Crystal record: MoTiS4 (Cmmm)

MoTiS4 was built from VSnS4 (Cmmm; itself made from SnO2 by substitution) by replacing V by Mo, then replacing Sn by Zr, then replacing Zr by Ti.

How was it computed?
The geometry is from r2SCAN (VASP, 450 eV cutoff) under symmetry constraints. Values from PBEsol (GPAW) and the machine-learned potential PET-OMAD-S follow a separate relaxation.

Computing times, on virtual CPUs of a shared server
Method | k-points | One run
r2SCAN (VASP) | 6×6×10 | not given
r2SCAN (GPAW) | 6×6×10 | 3.2 min on 8 CPUs
PBEsol (GPAW) | 6×6×10 | 3.5 min on 2 CPUs
SCAN (VASP) | 6×6×10 | not given
PET-OMAD-S | n/a | under 1 s on 1 CPU
One run is the wall time to compute the 6-atom cell from scratch, at fixed geometry with those k-points, plus any analysis of its bands, orbitals and charges, which differs between methods.

A machine-learned potential finds that this structure, once disturbed, distorts and gains at least 55 meV per atom. The density of states is a broadened average over interpolated bands, and can be 20% or more from the value at the Fermi level itself. The formation energy's elemental references include the S8 molecule.

Where are the atoms?
The crystal is orthorhombic (Cmmm). Its primitive cell in fractional coordinates:
a, b, c = 5.87, 5.87, 3.32 Å; α, β, γ = 90°, 90°, 91°
S 0.204 0.204 0.5
S 0.796 0.796 0.5
S 0.7031 0.2969 0
S 0.2969 0.7031 0
Mo 0.5 0.5 0.5
Ti 0 0 0

What is known of its stability?
At 0 K, local-orbital PBE in the program SIESTA finds no imaginary vibration at the zone centre, though PET-OMAD-S finds it unstable, with imaginary vibration in a supercell of 12 atoms (down to 197i cm⁻¹).

What does the calculation predict?
Property | r2SCAN | PBEsol | PET-OMAD-S
Formation energy (eV/atom) | −0.948 | −0.889 | −0.889
Volume per atom (Å³) | 19.07 | 18.41 | 18.33
Bulk modulus (GPa) | n/a | n/a | 103
Density of states at E_F (states/eV per atom) | 0.70 | 0.67 | n/a

It has no band gap in r2SCAN, and the states at the Fermi level are mainly Mo d and S p. The tight-binding model GFN1-xTB disagrees on the density of states at E_F, giving 1.37 states/eV per atom.